Relaxed structures: PdNb2S6

In a sheet of PdNb2S6, every S atom was replaced by Se or Te. Each began in the structure of PdNb2S6, and the atoms and the in-plane lattice relaxed within its symmetry.

A sheet of PdNb2S6, relaxed in r2SCAN (VASP):
9
Lattice="9.2659 -0.0131 0 -0.5786 3.2362 0 0 0 16.6488" pbc="T T F"
S 1.445 0.258 6.509
S 4.349 0.778 7.04
S 6.755 2.878 7.059
Nb 2.407 2.1 7.872
Pd 0 0 8.324
Nb 6.28 1.123 8.777
S 1.933 0.346 9.59
S 4.338 2.445 9.608
S 7.242 2.965 10.139

A sheet of PdNb2S6, relaxed in rev-vdW-DF2 (CP2K):
9
Lattice="9.233 -0.0087 0 -0.5751 3.2163 0 0 0 16.6488" pbc="T T F"
S 1.436 0.257 6.48
S 4.341 0.776 7.035
S 6.73 2.863 7.025
Nb 2.38 2.085 7.879
Pd 0 0 8.324
Nb 6.278 1.122 8.77
S 1.928 0.345 9.624
S 4.317 2.431 9.613
S 7.222 2.951 10.169

A sheet of PdNb2Se6, relaxed in r2SCAN (VASP):
9
Lattice="9.6661 0.0004 0 -0.5988 3.3488 0 0 0 16.8852" pbc="T T F"
Se 1.488 0.266 6.504
Se 4.547 0.813 7.083
Se 7.069 2.992 7.059
Nb 2.478 2.171 7.99
Pd 0 0 8.443
Nb 6.589 1.178 8.895
Se 1.998 0.357 9.826
Se 4.52 2.536 9.802
Se 7.58 3.083 10.381

A sheet of PdNb2Se6, relaxed in PBEsol (VASP):
9
Lattice="9.4724 0.0045 0 -0.5854 3.2737 0 0 0 16.8852" pbc="T T F"
Se 1.439 0.257 6.479
Se 6.932 2.929 7.015
Se 4.457 0.797 7.104
Nb 2.388 2.116 8.015
Pd 0 0 8.443
Nb 6.499 1.162 8.87
Se 4.43 2.481 9.782
Se 1.955 0.349 9.87
Se 7.448 3.021 10.406

A sheet of PdNb2Se6, relaxed in rev-vdW-DF2 (CP2K):
9
Lattice="9.6224 0.0053 0 -0.5944 3.3242 0 0 0 16.8852" pbc="T T F"
Se 1.469 0.263 6.458
Se 7.038 2.974 7.009
Se 4.527 0.809 7.073
Nb 2.438 2.151 8.002
Pd 0 0 8.443
Nb 6.591 1.178 8.883
Se 4.501 2.52 9.813
Se 1.99 0.356 9.876
Se 7.56 3.067 10.427

A sheet of PdNb2Te6, relaxed in PBEsol (VASP):
9
Lattice="10.0006 0.0079 0 -0.6169 3.4501 0 0 0 17.2274" pbc="T T F"
Te 1.469 0.263 6.459
Te 7.365 3.097 6.983
Te 4.691 0.839 7.181
Nb 2.443 2.217 8.205
Pd 0 0 8.614
Nb 6.941 1.241 9.022
Te 4.692 2.619 10.046
Te 2.019 0.361 10.244
Te 7.915 3.195 10.768

A sheet of PdNb2Te6, relaxed in rev-vdW-DF2 (CP2K):
9
Lattice="10.2564 0.0171 0 -0.6295 3.5209 0 0 0 17.2274" pbc="T T F"
Te 1.522 0.272 6.44
Te 7.554 3.167 6.983
Te 4.81 0.86 7.141
Nb 2.534 2.27 8.188
Pd 0 0 8.614
Nb 7.093 1.268 9.039
Te 4.817 2.678 10.086
Te 2.073 0.371 10.245
Te 8.105 3.266 10.787

A sheet of PdNb2Se6, held on the lattice of PdNb2S6, relaxed in r2SCAN (VASP):
9
Lattice="9.2651 -0.0133 0 -0.5787 3.2365 0 0 0 16.6488" pbc="T T F"
Se 1.379 0.247 6.314
Se 4.381 0.783 6.926
Se 6.761 2.879 6.887
Nb 2.332 2.087 7.875
Pd 0 0 8.324
Nb 6.354 1.136 8.774
Se 4.305 2.44 9.722
Se 1.926 0.344 9.762
Se 7.307 2.977 10.335

A sheet of PdNb2Se6, held on the lattice of PdNb2S6, relaxed in PBEsol (VASP):
9
Lattice="9.1164 -0.0109 0 -0.5686 3.1801 0 0 0 16.6488" pbc="T T F"
Se 1.344 0.24 6.297
Se 6.65 2.83 6.848
Se 4.313 0.771 6.941
Nb 2.261 2.045 7.899
Pd 0 0 8.324
Nb 6.287 1.124 8.75
Se 4.235 2.398 9.708
Se 1.898 0.339 9.801
Se 7.203 2.929 10.352

A sheet of PdNb2Se6, held on the lattice of PdNb2S6, relaxed in rev-vdW-DF2 (CP2K):
9
Lattice="9.2332 -0.0086 0 -0.5751 3.2162 0 0 0 16.6488" pbc="T T F"
Se 1.365 0.244 6.273
Se 6.739 2.864 6.831
Se 4.365 0.78 6.912
Nb 2.296 2.07 7.894
Pd 0 0 8.324
Nb 6.363 1.138 8.755
Se 4.294 2.427 9.737
Se 1.919 0.343 9.818
Se 7.293 2.963 10.376
